Ta5Pt3 (Cmmm)

This crystal was built from Nb5Pt3 (Cmmm) by replacing Nb by Ta.

How was it computed?
The DFT code relaxed the cell in r2SCAN, with the DFT code's soft PAW datasets, plane waves to 500 eV, Gaussian smearing of 0.1 eV. A copy was also relaxed with the hybrid HSE06.

Computing times, on virtual CPUs of a shared AMD EPYC server
Method | k-points | One run
r2SCAN | 7×7×8 | 84 s on 1 CPU
r2SCAN+SOC | 7×7×8 | 2.3 min on 6 CPUs
HSE03 | 6×6×7 | 58 s on 6 CPUs
HSE06 | 6×6×7 | 58 s on 6 CPUs
One run is the wall time to compute the 8-atom cell from scratch, at fixed geometry with those k-points, plus any analysis of its bands, orbitals and charges, which differs between methods.

The resistivity is only the part that phonons cause in a perfect, ordered crystal, by the Boltzmann equation with harmonic phonons and no thermal expansion. In tests, half of 74 compounds measured 1.1 to 2 times r2SCAN's value, or 1.2 to 2.1 times PBEsol's, in part from their defects. A quarter measured more, carbides often several times as much, and a few about a third less than was computed. Spin-orbit coupling is left out, and can matter with Pt or Ta: in tests with Ta, W, Re, Ir and Pt, leaving it out put the resistivity 4 to 36% low. With a mean free path under about 3 nm a real metal's resistivity begins to saturate. That is left out, and may be why PBEsol puts titanium's and vanadium's about 25% high. Vanadium's is 60% high in r2SCAN, which makes its coupling too strong. The mean over directions is the inverse of the mean conductivity, and is near a polycrystal's value. HSE06 tends to make a metal's bands too wide and its moments too large, so a GGA is often nearer to measurement.

Where are the atoms?
data_Ta5Pt3
_symmetry_space_group_name_H-M 'Cmmm'
_symmetry_Int_Tables_number 65
_cell_length_a 7.694
_cell_length_b 8.425
_cell_length_c 4.132
_cell_angle_alpha 90
_cell_angle_beta 90
_cell_angle_gamma 90
loop_
_atom_site_label
_atom_site_fract_x
_atom_site_fract_y
_atom_site_fract_z
Ta1 0 0 0
Ta2 0.25 0.25 0
Ta3 0 0.2707 0.5
Pt1 0 0.5 0
Pt2 0.2429 0 0.5

What does the calculation predict?
Formation energy (eV/atom): r2SCAN gives −0.490, HSE06 gives −0.549
Volume per atom (Å³): r2SCAN gives 16.74, HSE06 gives 16.70
Resistivity from phonons at 300 K (mean over directions), in μΩ cm: r2SCAN gives 47.2
Bulk modulus (GPa): HSE06 gives 248

It has no band gap in r2SCAN, and the states at the Fermi level are mainly Ta d. It has none in HSE03 or HSE06 either.

What is known of its stability?
At 0 K, r2SCAN finds no imaginary vibration in a supercell of 96 atoms.